Relaxed structures from a DFT study of Y on Nb's site in LiNbO3 (R3c)

They can include metastable forms and reference structures, such as a clean host or a free molecule. Learned potentials proposed many of the starting structures, and made any amorphous part.

A periodic cell (Li16Nb15O48Y, charge -2), relaxed in r2SCAN:
80
Lattice="-5.1376 -8.8986 0 -10.2753 0 0 -5.1376 -2.9662 -9.2559" pbc="T T T"
Li -15.436 -11.833 -9.251
Li -5.143 -2.964 -9.215
Nb -17.964 -10.362 -8.559
Nb -12.872 -10.37 -8.557
Nb -15.408 -5.96 -8.556
Nb -10.275 -5.93 -8.537
O -9.375 -10.456 -7.769
O -14.643 -4.46 -7.764
O -6.817 -2.889 -7.767
O -14.547 -10.547 -7.676
O -17.277 -8.831 -7.671
O -12.17 -8.825 -7.677
O -14.427 -7.325 -7.67
O -9.3 -7.307 -7.667
O -11.959 -6.096 -7.668
O -6.828 -6.13 -7.684
O -9.577 -4.394 -7.666
O -11.838 -2.845 -7.676
Li -15.414 -8.903 -6.934
Li -10.309 -8.898 -6.91
Li -7.688 -4.479 -6.925
Li -12.83 -4.415 -6.922
Nb -12.838 -7.394 -6.22
Nb -7.731 -7.411 -6.221
Nb -10.271 -2.984 -6.219
Y -5.139 -2.969 -6.241
O -8.684 -8.806 -5.357
O -13.563 -5.88 -5.352
O -16.086 -10.325 -5.341
O -11.076 -10.105 -5.311
O -13.846 -8.765 -5.343
O -16.322 -7.605 -5.336
O -11.179 -7.51 -5.347
O -8.469 -5.924 -5.35
O -6.271 -4.539 -5.316
O -11.188 -4.37 -5.347
O -13.489 -3.157 -5.315
O -8.592 -3.112 -5.349
Li -12.866 -10.351 -4.614
Li -5.161 -5.958 -4.611
Li -10.277 -5.936 -4.556
Li -12.813 -1.486 -4.633
Nb -10.326 -8.964 -3.942
Nb -15.414 -8.895 -3.922
Nb -7.627 -4.455 -3.946
Nb -12.878 -4.373 -3.946
O -9.603 -7.356 -3.075
O -11.851 -5.804 -3.072
O -9.38 -4.641 -3.075
O -6.817 -9.079 -3.039
O -11.967 -9.041 -2.967
O -14.731 -7.353 -3.04
O -6.742 -5.837 -2.966
O -4.269 -4.608 -3.041
O -12.124 -2.919 -2.967
O -6.998 -2.898 -3.034
O -9.284 -1.362 -3.038
O -4.155 -1.393 -3.037
Li -12.823 -7.36 -2.304
Li -7.763 -7.417 -2.303
Li -10.246 -3.015 -2.297
Li -5.137 -2.968 -2.258
Nb -10.28 -5.934 -1.703
Nb -5.144 -5.936 -1.599
Nb -7.713 -1.476 -1.597
Nb -2.566 -1.479 -1.598
O -8.427 -8.835 -0.764
O -11.286 -7.283 -0.76
O -13.719 -6.083 -0.761
O -8.609 -6.133 -0.755
O -10.94 -4.388 -0.758
O -8.692 -2.88 -0.767
O -13.547 -8.854 -0.716
O -6.116 -7.301 -0.721
O -5.824 -4.386 -0.716
O -3.569 -2.846 -0.715
O -6.034 -1.662 -0.709
O -11.175 -1.645 -0.715
Li -7.723 -4.48 -0.009
Li -12.814 -4.445 -0.004

A periodic cell (Li16Nb15O48Y), relaxed in r2SCAN:
80
Lattice="-5.1376 -8.8986 0 -10.2753 0 0 -5.1376 -2.9662 -9.2559" pbc="T T T"
Li -12.829 -7.385 -9.22
Li -7.704 -7.415 -9.227
Nb -17.723 -10.331 -8.657
Nb -15.444 -5.976 -8.58
Nb -12.837 -10.351 -8.516
Nb -10.258 -5.951 -8.537
O -14.742 -4.455 -7.788
O -11.671 -2.87 -7.794
O -6.778 -2.895 -7.766
O -17.215 -8.817 -7.668
O -14.428 -7.312 -7.676
O -9.3 -7.346 -7.672
O -11.967 -6.086 -7.696
O -6.864 -6.122 -7.705
O -9.568 -4.425 -7.652
O -14.484 -10.527 -7.631
O -12.143 -8.809 -7.624
O -8.937 -10.681 -7.23
Li -12.859 -4.349 -7.074
Li -15.379 -8.869 -6.88
Li -7.762 -4.52 -6.947
Li -10.3 -8.85 -6.773
Nb -7.727 -7.384 -6.214
Nb -12.857 -7.335 -6.245
Y -5.316 -3.064 -6.165
Nb -10.277 -2.967 -6.232
O -13.501 -2.503 -6.04
O -8.502 -5.904 -5.355
O -13.581 -5.699 -5.423
O -8.595 -3.157 -5.361
O -16.03 -10.301 -5.35
O -11.098 -10.094 -5.309
O -13.846 -8.674 -5.326
O -8.732 -8.706 -5.318
O -16.334 -7.601 -5.319
O -11.23 -7.465 -5.318
O -11.337 -4.287 -5.34
O -6.29 -4.672 -5.248
Li -7.659 -10.244 -4.655
Li -12.898 -10.325 -4.586
Li -15.413 -6.004 -4.569
Li -10.248 -5.939 -4.611
Nb -10.363 -8.956 -3.933
Nb -15.417 -8.888 -3.912
Nb -12.803 -4.578 -3.863
Nb -7.653 -4.488 -3.925
O -12.246 -2.905 -3.159
O -6.831 -9.088 -3.06
O -9.637 -7.332 -3.051
O -9.47 -4.649 -3.088
O -4.274 -4.603 -3.089
O -4.189 -1.394 -3.055
O -14.734 -7.325 -3.034
O -7.029 -2.923 -3.048
O -9.288 -1.345 -3.031
O -11.996 -9.053 -2.95
O -11.942 -5.895 -2.95
O -6.788 -5.853 -2.886
Li -12.892 -7.484 -2.268
Li -7.756 -7.488 -2.317
Li -10.312 -2.964 -2.339
Li -5.16 -2.986 -2.263
Nb -10.141 -5.904 -1.675
Nb -5.17 -5.959 -1.582
Nb -7.72 -1.494 -1.575
Nb -2.617 -1.493 -1.636
O -8.384 -8.837 -0.762
O -10.986 -4.447 -0.767
O -8.714 -2.896 -0.772
O -11.197 -1.735 -0.817
O -13.535 -8.863 -0.651
O -11.177 -7.326 -0.749
O -6.062 -7.329 -0.655
O -8.536 -6.099 -0.715
O -5.812 -4.406 -0.716
O -3.581 -2.867 -0.737
O -6.032 -1.701 -0.728
O -13.755 -6.172 -0.634
Li -10.317 -0.145 -0.035
Li -5.092 -0.056 -0.011

A periodic cell (Li16Nb15O48Y, charge +2), relaxed in r2SCAN:
80
Lattice="-5.1376 -8.8986 0 -10.2753 0 0 -5.1376 -2.9662 -9.2559" pbc="T T T"
Nb -17.946 -10.358 -8.621
Nb -10.273 -5.887 -8.598
Nb -12.881 -10.382 -8.541
Nb -15.413 -5.936 -8.541
O -9.404 -10.508 -7.868
O -9.233 -7.252 -7.769
O -14.593 -10.55 -7.694
O -17.317 -8.843 -7.663
O -14.435 -7.347 -7.662
O -11.955 -6.202 -7.728
O -14.554 -4.5 -7.687
O -11.907 -2.86 -7.695
O -6.921 -2.937 -7.718
O -6.799 -6.102 -7.619
O -9.656 -4.394 -7.636
O -12.119 -8.96 -7.512
Li -10.193 -8.819 -7.38
Li -12.693 -4.539 -7.071
Li -15.474 -8.917 -6.956
Li -7.796 -4.481 -6.883
Y -5.181 -3.025 -6.454
Nb -12.955 -7.372 -6.28
Nb -7.749 -7.395 -6.287
Nb -10.324 -2.905 -6.273
O -8.903 -8.837 -5.494
O -16.114 -10.263 -5.384
O -8.511 -5.945 -5.36
O -13.557 -5.83 -5.376
O -11.466 -4.214 -5.384
O -13.848 -8.758 -5.327
O -16.403 -7.611 -5.32
O -11.203 -7.432 -5.35
O -6.294 -4.46 -5.314
O -8.712 -3.167 -5.327
O -3.511 -2.821 -4.939
Li -7.61 -10.101 -4.686
Li -10.309 -5.655 -4.702
Li -5.184 -5.915 -4.597
Li -7.974 -1.527 -4.481
O -4.639 -2.328 -4.087
Nb -10.302 -8.511 -4.05
Nb -7.649 -4.514 -3.961
Nb -15.427 -8.871 -3.926
Nb -12.793 -4.505 -3.822
O -11.872 -9.196 -3.242
O -4.126 -1.288 -3.211
O -6.847 -9.135 -3.054
O -9.45 -4.697 -3.075
O -4.25 -4.7 -3.058
O -7.076 -2.931 -3.056
O -9.301 -1.354 -3.055
O -14.741 -7.375 -3.028
O -11.829 -5.906 -3.049
O -6.748 -5.861 -2.988
O -9.48 -7.359 -2.941
O -12.125 -2.997 -2.883
Li -10.197 -3.004 -2.389
Li -12.838 -7.447 -2.288
Li -7.639 -7.449 -2.224
Li -5.214 -3.125 -2.23
Nb -5.144 -5.947 -1.608
Nb -10.232 -5.837 -1.577
Nb -7.703 -1.52 -1.643
Nb -2.471 -1.49 -1.553
O -13.472 -8.819 -0.852
O -8.426 -8.854 -0.8
O -11.26 -7.268 -0.779
O -13.728 -6.081 -0.769
O -5.824 -4.392 -0.754
O -8.704 -2.853 -0.753
O -3.592 -2.82 -0.783
O -6.019 -1.659 -0.768
O -6.162 -7.297 -0.712
O -8.593 -6.063 -0.666
O -10.983 -4.35 -0.694
O -11.13 -1.592 -0.633
Li -15.32 -8.802 -0.196
Li -10.286 -8.859 -0.079
Li -7.665 -4.407 -0.059
Li -2.616 -4.438 -0.028

A periodic cell (Li16Nb15O48Y, charge +4), relaxed in r2SCAN:
80
Lattice="-5.1376 -8.8986 0 -10.2753 0 0 -5.1376 -2.9662 -9.2559" pbc="T T T"
Li -15.412 -11.846 -9.249
Nb -18.054 -10.481 -8.589
Nb -12.898 -10.363 -8.562
Nb -15.338 -5.961 -8.613
Nb -10.299 -5.891 -8.566
O -6.761 -6.192 -7.789
O -6.901 -2.961 -7.812
O -14.578 -10.586 -7.676
O -9.437 -10.497 -7.693
O -17.235 -8.899 -7.668
O -14.41 -7.367 -7.681
O -11.967 -6.188 -7.7
O -14.582 -4.495 -7.703
O -9.232 -7.174 -7.622
O -9.685 -4.368 -7.629
O -11.929 -2.843 -7.633
O -12.145 -8.956 -7.524
Li -10.235 -8.767 -7.279
Li -7.816 -4.571 -7.307
Li -12.714 -4.538 -7.004
Li -15.366 -8.978 -6.933
Nb -7.567 -7.576 -6.451
Y -5.29 -3.119 -6.454
Nb -12.968 -7.372 -6.271
Nb -10.271 -2.919 -6.214
O -7.833 -5.577 -5.569
O -6.536 -4.828 -5.463
O -16.092 -10.274 -5.36
O -8.789 -8.704 -5.421
O -11.176 -7.48 -5.369
O -13.573 -5.815 -5.379
O -11.433 -4.229 -5.351
O -13.837 -8.746 -5.304
O -16.316 -7.619 -5.338
O -8.65 -3.107 -5.267
O -3.53 -2.844 -5.026
Li -7.595 -10.152 -4.661
Li -10.468 -5.711 -4.594
Li -5.159 -6.033 -4.503
Li -7.956 -1.454 -4.473
O -4.662 -2.347 -4.182
Nb -10.288 -8.506 -4.029
Nb -15.437 -8.883 -3.897
Nb -12.827 -4.489 -3.83
Nb -7.771 -4.414 -3.763
O -4.18 -1.334 -3.262
O -11.869 -9.115 -3.166
O -6.868 -9.122 -3.066
O -4.294 -4.69 -3.072
O -9.501 -4.645 -3.097
O -6.972 -2.854 -3.079
O -14.774 -7.353 -3.005
O -9.481 -7.237 -3.028
O -11.848 -5.893 -3.043
O -9.278 -1.343 -3.033
O -6.8 -5.783 -2.946
O -12.188 -2.97 -2.914
Li -10.284 -2.963 -2.354
Li -12.876 -7.435 -2.324
Li -7.642 -7.433 -2.239
Li -5.161 -3.093 -2.203
Nb -5.131 -5.932 -1.571
Nb -7.679 -1.479 -1.634
Nb -2.499 -1.478 -1.564
Nb -10.307 -5.925 -1.527
O -13.537 -8.809 -0.783
O -8.461 -8.837 -0.841
O -10.971 -4.354 -0.771
O -8.665 -2.873 -0.8
O -11.287 -7.311 -0.727
O -6.174 -7.277 -0.72
O -13.743 -6.068 -0.691
O -8.621 -6.073 -0.679
O -5.812 -4.369 -0.718
O -3.607 -2.797 -0.748
O -11.138 -1.622 -0.686
O -6.043 -1.626 -0.723
Li -5.174 -8.841 -0.187
Li -12.853 -4.381 -0.133
Li -7.653 -4.438 -0.028

A periodic cell (Li16Nb15O48Y, charge -1, atomic moments summing to 0.9 μB), relaxed in r2SCAN:
80
Lattice="-5.1376 -8.8986 0 -10.2753 0 0 -5.1376 -2.9662 -9.2559" pbc="T T T"
Li -10.274 -11.831 -9.235
Li -17.972 -7.42 -9.236
Nb -17.956 -10.365 -8.569
Nb -12.88 -10.394 -8.584
Nb -15.425 -5.922 -8.555
Nb -10.273 -5.926 -8.534
O -9.374 -10.453 -7.776
O -6.803 -2.886 -7.77
O -14.545 -10.556 -7.683
O -17.286 -8.83 -7.671
O -12.181 -8.831 -7.727
O -14.445 -7.337 -7.676
O -9.281 -7.303 -7.671
O -6.816 -6.124 -7.669
O -14.641 -4.457 -7.722
O -9.568 -4.399 -7.666
O -11.833 -2.847 -7.682
O -11.94 -6.118 -7.643
Li -10.297 -8.866 -6.996
Li -15.45 -8.932 -6.945
Li -7.682 -4.467 -6.912
Li -12.809 -4.425 -6.905
Nb -12.935 -7.444 -6.297
Y -5.129 -2.945 -6.256
Nb -7.737 -7.43 -6.213
Nb -10.271 -2.986 -6.226
O -11.154 -9.998 -5.353
O -13.876 -8.793 -5.362
O -11.184 -7.713 -5.392
O -11.185 -4.386 -5.359
O -8.59 -3.116 -5.354
O -16.093 -10.338 -5.342
O -8.689 -8.826 -5.341
O -16.323 -7.608 -5.335
O -13.508 -5.932 -5.35
O -8.461 -5.931 -5.341
O -6.257 -4.51 -5.324
O -13.496 -3.184 -5.317
Li -12.926 -10.36 -4.583
Li -5.157 -5.952 -4.606
Li -12.811 -1.501 -4.627
Li -10.252 -5.898 -4.536
Nb -7.619 -4.45 -3.955
Nb -15.434 -8.897 -3.917
Nb -12.856 -4.384 -3.946
Nb -10.261 -8.899 -3.841
O -9.557 -7.34 -3.072
O -11.81 -5.828 -3.101
O -9.371 -4.638 -3.067
O -4.248 -4.635 -3.053
O -6.986 -2.872 -3.065
O -4.167 -1.439 -3.065
O -6.836 -9.097 -3.044
O -14.732 -7.366 -3.047
O -6.726 -5.821 -2.975
O -12.114 -2.928 -2.963
O -9.269 -1.352 -3.043
O -11.924 -9.029 -2.939
Li -12.815 -7.356 -2.309
Li -7.72 -7.398 -2.283
Li -10.222 -2.999 -2.327
Li -5.135 -2.998 -2.257
Nb -10.293 -5.883 -1.671
Nb -5.132 -5.939 -1.602
Nb -7.711 -1.482 -1.591
Nb -2.557 -1.496 -1.595
O -8.438 -8.848 -0.782
O -11.276 -7.274 -0.765
O -13.708 -6.092 -0.769
O -8.614 -6.132 -0.77
O -8.698 -2.879 -0.759
O -13.544 -8.859 -0.715
O -6.122 -7.308 -0.744
O -10.965 -4.371 -0.742
O -5.808 -4.389 -0.724
O -3.562 -2.85 -0.721
O -6.036 -1.674 -0.7
O -11.169 -1.635 -0.7
Li -7.709 -4.492 -0.06
Li -10.304 -8.867 0

A periodic cell (Li16Nb15O48Y, charge +1, atomic moments summing to 0.8 μB), relaxed in r2SCAN:
80
Lattice="-5.1376 -8.8986 0 -10.2753 0 0 -5.1376 -2.9662 -9.2559" pbc="T T T"
Li -10.195 -3.077 -9.251
Li -12.81 -7.388 -9.215
Li -7.697 -7.413 -9.221
Nb -17.625 -10.326 -8.749
Nb -15.431 -5.962 -8.563
Nb -12.856 -10.351 -8.522
Nb -10.248 -5.974 -8.542
O -6.821 -2.918 -7.757
O -17.244 -8.853 -7.659
O -14.434 -7.304 -7.656
O -9.29 -7.348 -7.659
O -11.959 -6.139 -7.704
O -6.851 -6.134 -7.691
O -14.72 -4.432 -7.747
O -9.599 -4.425 -7.654
O -11.745 -2.885 -7.747
O -14.52 -10.541 -7.644
O -12.167 -8.83 -7.609
O -9.067 -10.598 -7.325
Li -12.801 -4.471 -7.176
Li -7.802 -4.538 -6.961
Li -15.385 -8.879 -6.864
Li -10.365 -8.767 -6.749
Nb -7.717 -7.39 -6.208
Nb -12.868 -7.343 -6.232
Y -5.395 -3.074 -6.182
Nb -10.265 -2.965 -6.224
O -13.592 -2.165 -6.199
O -13.57 -5.701 -5.411
O -11.386 -4.258 -5.355
O -8.586 -3.164 -5.363
O -16.041 -10.309 -5.337
O -11.066 -10.101 -5.303
O -13.843 -8.697 -5.318
O -8.716 -8.718 -5.303
O -16.325 -7.615 -5.32
O -11.231 -7.478 -5.316
O -8.495 -5.909 -5.347
O -6.283 -4.689 -5.236
Li -12.884 -10.334 -4.582
Li -15.387 -6.015 -4.572
Li -10.249 -5.95 -4.633
Li -7.591 -10.177 -4.545
Nb -10.349 -8.955 -3.915
Nb -15.399 -8.891 -3.905
Nb -7.631 -4.503 -3.91
Nb -12.788 -4.591 -3.838
O -12.242 -2.902 -3.156
O -9.623 -7.324 -3.058
O -9.47 -4.623 -3.095
O -4.263 -4.606 -3.091
O -4.167 -1.398 -3.052
O -6.811 -9.094 -3.044
O -14.73 -7.322 -3.035
O -7.025 -2.928 -3.045
O -9.274 -1.345 -3.015
O -11.985 -9.062 -2.942
O -11.913 -5.908 -2.931
O -6.783 -5.862 -2.87
Li -12.901 -7.483 -2.334
Li -7.753 -7.503 -2.331
Li -5.148 -2.998 -2.264
Li -10.307 -2.93 -2.34
Nb -10.096 -5.85 -1.707
Nb -5.154 -5.976 -1.566
Nb -7.71 -1.5 -1.57
Nb -2.606 -1.5 -1.624
O -8.377 -8.837 -0.766
O -11.104 -7.354 -0.761
O -8.71 -2.892 -0.751
O -11.184 -1.743 -0.799
O -13.717 -6.18 -0.662
O -8.523 -6.096 -0.713
O -10.972 -4.464 -0.739
O -5.796 -4.411 -0.72
O -3.568 -2.874 -0.723
O -6.028 -1.71 -0.72
O -13.514 -8.862 -0.628
O -6.041 -7.327 -0.617
Li -10.307 -0.144 -0.057

A periodic cell (Li16Nb15O48Y, charge +3, atomic moments summing to 0.9 μB), relaxed in r2SCAN:
80
Lattice="-5.1376 -8.8986 0 -10.2753 0 0 -5.1376 -2.9662 -9.2559" pbc="T T T"
Li -15.427 -11.846 -9.225
Nb -18.076 -10.467 -8.593
Nb -12.915 -10.348 -8.562
Nb -15.316 -5.995 -8.633
Nb -10.293 -5.9 -8.564
O -6.727 -6.194 -7.783
O -14.52 -4.525 -7.763
O -6.938 -2.963 -7.822
O -14.586 -10.557 -7.657
O -9.452 -10.468 -7.706
O -17.236 -8.882 -7.693
O -14.377 -7.376 -7.697
O -11.941 -6.19 -7.665
O -12.14 -8.928 -7.57
O -9.236 -7.161 -7.552
O -9.701 -4.348 -7.644
O -11.937 -2.821 -7.632
Li -7.836 -4.598 -7.337
Li -10.262 -8.743 -7.129
Li -12.708 -4.543 -7.009
Li -15.355 -8.945 -6.914
Y -5.291 -3.179 -6.535
Nb -7.559 -7.589 -6.428
Nb -12.913 -7.402 -6.24
Nb -10.282 -2.912 -6.208
O -7.841 -5.587 -5.585
O -6.545 -4.835 -5.465
O -8.708 -8.719 -5.359
O -11.179 -7.662 -5.371
O -13.56 -5.825 -5.378
O -11.426 -4.241 -5.354
O -16.112 -10.28 -5.336
O -13.845 -8.77 -5.324
O -16.285 -7.608 -5.347
O -8.656 -3.102 -5.273
O -3.569 -2.811 -5.098
Li -10.519 -5.85 -4.572
Li -7.594 -10.222 -4.539
Li -15.424 -6.022 -4.522
O -4.811 -2.316 -4.504
Li -7.936 -1.449 -4.47
Nb -15.424 -8.865 -3.892
Nb -10.213 -8.713 -3.939
Nb -12.857 -4.458 -3.861
Nb -7.781 -4.408 -3.778
O -11.907 -9.139 -3.158
O -9.541 -7.257 -3.063
O -9.512 -4.655 -3.12
O -4.319 -4.639 -3.1
O -6.993 -2.856 -3.075
O -6.81 -9.08 -3.014
O -14.754 -7.324 -3.014
O -11.892 -5.856 -3.045
O -6.807 -5.776 -2.952
O -12.228 -2.911 -2.964
O -9.283 -1.341 -3.029
O -4.152 -1.167 -2.844
Li -5.109 -2.938 -2.394
Li -12.865 -7.443 -2.349
Li -10.305 -2.943 -2.345
Li -7.664 -7.414 -2.246
Nb -10.315 -5.942 -1.56
Nb -5.136 -5.899 -1.581
Nb -7.681 -1.483 -1.631
Nb -2.521 -1.471 -1.529
O -13.539 -8.802 -0.785
O -8.434 -8.811 -0.772
O -10.971 -4.366 -0.799
O -8.645 -2.909 -0.829
O -11.291 -7.315 -0.74
O -6.168 -7.243 -0.726
O -13.742 -6.051 -0.706
O -8.631 -6.082 -0.706
O -5.805 -4.348 -0.71
O -3.538 -2.815 -0.653
O -11.1 -1.643 -0.716
O -6.05 -1.627 -0.702
Li -15.456 -8.844 -0.283
Li -12.812 -4.407 -0.097
Li -7.654 -4.453 -0.004

A periodic cell (Li16Nb15O48Y), relaxed in r2SCAN:
80
Lattice="-5.1376 -8.8986 0 -10.2753 0 0 -5.1376 -2.9662 -9.2559" pbc="T T T"
Li -7.837 -7.48 -9.209
Li -12.866 -7.415 -9.214
Li -10.209 -2.996 -9.209
Nb -15.553 -6.089 -8.782
Nb -17.761 -10.43 -8.711
Nb -12.851 -10.358 -8.499
Nb -10.295 -5.898 -8.523
O -19.53 -11.322 -7.948
O -14.369 -3.944 -7.853
O -17.375 -8.901 -7.668
O -12.194 -8.769 -7.658
O -9.302 -7.291 -7.669
O -14.427 -7.125 -7.658
O -6.82 -6.098 -7.663
O -9.561 -4.38 -7.66
O -11.748 -2.862 -7.68
O -6.833 -2.861 -7.667
O -14.535 -10.514 -7.635
O -11.955 -6.044 -7.634
Li -7.721 -4.465 -6.956
Li -15.424 -8.876 -6.897
Li -10.426 -8.679 -6.785
Li -12.74 -4.34 -6.826
Nb -7.746 -7.4 -6.219
Nb -12.871 -7.328 -6.208
Nb -10.242 -2.962 -6.199
Y -5.199 -3.023 -6.085
O -11.059 -10.062 -5.377
O -8.712 -8.811 -5.396
O -13.873 -8.714 -5.364
O -16.34 -7.625 -5.355
O -16.082 -10.323 -5.333
O -11.195 -7.484 -5.334
O -8.499 -5.936 -5.312
O -13.575 -5.819 -5.322
O -6.249 -4.663 -5.28
O -11.198 -4.328 -5.314
O -8.551 -3.14 -5.341
O -13.51 -3.121 -5.22
Li -12.883 -10.309 -4.66
Li -10.328 -5.907 -4.671
Li -17.938 -10.345 -4.635
Li -15.398 -6.029 -4.574
Nb -10.32 -8.983 -3.982
Nb -7.612 -4.487 -3.961
Nb -15.425 -8.89 -3.923
Nb -12.873 -4.348 -3.892
O -9.538 -7.366 -3.057
O -6.964 -2.914 -3.076
O -9.26 -1.36 -3.086
O -11.947 -9.064 -3.045
O -6.821 -9.093 -3.032
O -14.772 -7.339 -3.032
O -11.85 -5.824 -3.024
O -9.399 -4.612 -3.025
O -4.251 -4.625 -2.961
O -4.151 -1.386 -3.034
O -6.781 -5.838 -2.908
O -12.093 -2.925 -2.903
Li -10.214 -2.935 -2.471
Li -12.868 -7.433 -2.415
Li -7.68 -7.467 -2.239
Li -5.13 -2.982 -2.218
Nb -10.172 -5.989 -1.838
Nb -5.181 -5.92 -1.566
Nb -7.682 -1.509 -1.648
Nb -2.606 -1.473 -1.596
O -13.448 -8.806 -0.926
O -8.738 -2.842 -0.769
O -8.401 -8.826 -0.731
O -11.211 -7.342 -0.748
O -6.152 -7.3 -0.692
O -8.644 -6.098 -0.708
O -11.031 -4.458 -0.669
O -5.845 -4.376 -0.687
O -3.573 -2.845 -0.707
O -6.016 -1.67 -0.727
O -11.178 -1.618 -0.69
O -13.82 -6.175 -0.601
Li -15.413 -8.897 -0.207

A periodic cell (Li38Nb37O114Y, charge -2), relaxed in r2SCAN:
190
Lattice="7.7065 10.3818 4.6279 12.8441 -1.4831 -4.6279 -5.1376 11.8649 -4.6279" pbc="T T T"
Li 7.707 10.383 -9.247
O 8.47 8.897 -7.754
O 6.04 10.464 -7.754
O 8.611 11.785 -7.754
Li 5.139 8.866 -6.921
Li 10.304 8.917 -6.92
Li 7.68 13.365 -6.917
Nb 10.268 5.939 -6.235
Nb 2.58 10.385 -6.235
Y 7.707 10.382 -6.225
Nb 10.275 14.822 -6.235
O 12.165 3.019 -5.366
O 9.273 4.567 -5.365
O 6.786 5.743 -5.362
O 11.947 5.746 -5.367
O 1.572 9.029 -5.367
O -0.898 10.204 -5.366
O 1.888 11.934 -5.365
O 12.186 11.904 -5.362
O 4.15 13.5 -5.362
O 11.961 14.646 -5.365
O 9.603 16.373 -5.367
O 11.856 17.924 -5.366
O 4.356 7.419 -5.343
O 9.589 7.451 -5.337
O 6.563 8.81 -5.31
O 11.949 8.961 -5.344
O 4.228 10.219 -5.338
O 9.64 10.178 -5.309
O 6.919 12.159 -5.31
O 9.304 13.478 -5.338
O 6.818 14.767 -5.344
Li 10.28 2.973 -4.614
Li 2.546 7.428 -4.596
Li 7.683 7.382 -4.609
Li 12.846 7.39 -4.595
Li 0.004 11.859 -4.614
Li 5.121 11.903 -4.611
Li 10.318 11.863 -4.614
Li 7.729 16.329 -4.596
Li 12.837 16.316 -4.613
Nb 10.262 0.003 -3.924
Nb 7.703 4.452 -3.928
Nb 12.873 4.456 -3.94
Nb -0.008 8.871 -3.94
Nb 5.212 8.88 -3.938
Nb 10.255 8.972 -3.938
Nb 2.573 13.35 -3.928
Nb 7.654 13.294 -3.938
Nb 12.844 13.344 -3.928
Nb -2.559 13.358 -3.924
Nb 10.256 17.819 -3.94
Nb 15.418 17.784 -3.924
O 8.574 -0.161 -3.054
O 3.567 3.077 -3.053
O 8.691 3.101 -3.052
O 13.849 3.084 -3.052
O 11.178 4.28 -3.068
O 8.383 6.001 -3.052
O 13.553 5.985 -3.054
O 0.977 7.518 -3.054
O 11.327 7.534 -3.062
O -1.685 8.712 -3.051
O 3.431 8.672 -3.062
O 0.687 10.427 -3.068
O 16.104 10.449 -3.054
O 3.575 11.988 -3.052
O 0.91 13.171 -3.052
O 11.163 13.158 -3.052
O -1.857 14.902 -3.054
O 8.365 14.941 -3.062
O 13.521 14.874 -3.052
O 11.257 16.44 -3.069
O 16.404 16.405 -3.054
O 3.451 17.62 -3.054
O 8.592 17.644 -3.053
O 10.957 19.351 -3.052
O 5.838 1.545 -3.044
O 10.948 1.558 -3.05
O 6.024 4.275 -3.049
O 3.254 5.954 -3.025
O 6.095 7.504 -2.958
O 8.592 8.729 -3.037
O 13.768 8.74 -3.025
O 5.833 10.442 -3.037
O 11.006 10.424 -2.957
O -1.555 11.987 -3.05
O 8.697 11.976 -3.037
O 13.838 11.978 -3.05
O 6.021 13.218 -2.958
O 16.294 13.182 -3.044
O 3.26 14.893 -3.049
O 0.989 16.419 -3.044
O 6.099 16.453 -3.025
O 13.728 17.601 -3.05
Li 7.72 1.497 -2.301
Li 0.009 5.929 -2.303
Li 5.131 5.915 -2.277
Li 15.414 5.942 -2.302
Li 10.287 5.958 -2.339
Li 2.586 10.36 -2.339
Li 7.708 10.382 -2.273
Li 12.864 10.385 -2.277
Li 0.007 14.814 -2.301
Li 5.127 14.847 -2.277
Li 10.249 14.828 -2.339
Li 15.396 14.835 -2.301
Li 7.7 19.276 -2.302
Nb 0.015 2.967 -1.607
Nb 5.144 2.966 -1.612
Nb 10.306 2.991 -1.607
Nb 7.703 7.412 -1.599
Nb 12.8 7.422 -1.635
Nb 17.975 7.428 -1.607
Nb 2.598 7.452 -1.634
Nb 0.008 11.827 -1.607
Nb 5.138 11.87 -1.599
Nb 10.281 11.863 -1.6
Nb 15.411 11.87 -1.613
Nb 2.567 16.309 -1.612
Nb 7.724 16.272 -1.634
Nb 12.809 16.328 -1.607
Nb 5.131 20.751 -1.607
O 4.163 1.597 -0.751
O 1.708 2.805 -0.768
O 9.576 4.534 -0.75
O 1.571 6.067 -0.75
O 14.513 7.226 -0.75
O 17.27 8.976 -0.769
O 1.709 11.689 -0.75
O 17.088 11.706 -0.752
O 11.838 14.924 -0.75
O 1.871 17.844 -0.752
O 7.039 17.855 -0.75
O 4.144 19.366 -0.768
O 1.893 0.056 -0.742
O 6.819 2.8 -0.733
O 4.463 4.512 -0.735
O 6.736 6.043 -0.705
O 11.852 6.05 -0.727
O 4.248 7.229 -0.719
O 9.391 7.255 -0.738
O 1.884 8.96 -0.727
O 7.024 8.958 -0.72
O 12.168 8.963 -0.719
O 4.157 10.488 -0.737
O 9.282 10.503 -0.721
O 14.414 10.508 -0.735
O 19.557 10.51 -0.743
O 6.816 11.687 -0.72
O 11.951 11.711 -0.705
O 4.435 13.393 -0.705
O 9.574 13.404 -0.737
O 14.718 13.404 -0.732
O 1.584 14.943 -0.733
O 6.706 14.955 -0.719
O 4.246 16.128 -0.735
O 9.387 16.138 -0.727
O 1.672 20.581 -0.742
Li 7.714 4.447 0.013
Li 2.576 4.47 -0.006
Li 5.139 8.893 0.013
Li 10.281 8.903 0.012
Li 15.393 8.895 -0.006
Li 2.564 13.345 0.013
Li 7.701 13.351 0.013
Li 12.845 13.356 0.013
Li 5.152 17.782 -0.006
Nb 5.141 5.931 0.716
Nb 10.267 5.934 0.699
Nb 2.574 10.388 0.699
Nb 7.707 10.382 0.713
Nb 12.844 10.385 0.716
Nb 5.135 14.83 0.716
Nb 10.279 14.823 0.699
O 3.466 5.766 1.583
O 5.827 7.475 1.581
O 10.957 7.484 1.566
O 3.572 9.017 1.566
O 8.692 9.014 1.583
O 13.825 9.018 1.582
O 6.029 10.214 1.583
O 11.164 10.208 1.58
O 8.4 11.919 1.584
O 6.13 13.464 1.58
O 8.592 14.646 1.566
O 5.83 16.363 1.583
Li 7.702 7.41 2.328
Li 5.136 11.873 2.328
Li 10.284 11.864 2.328
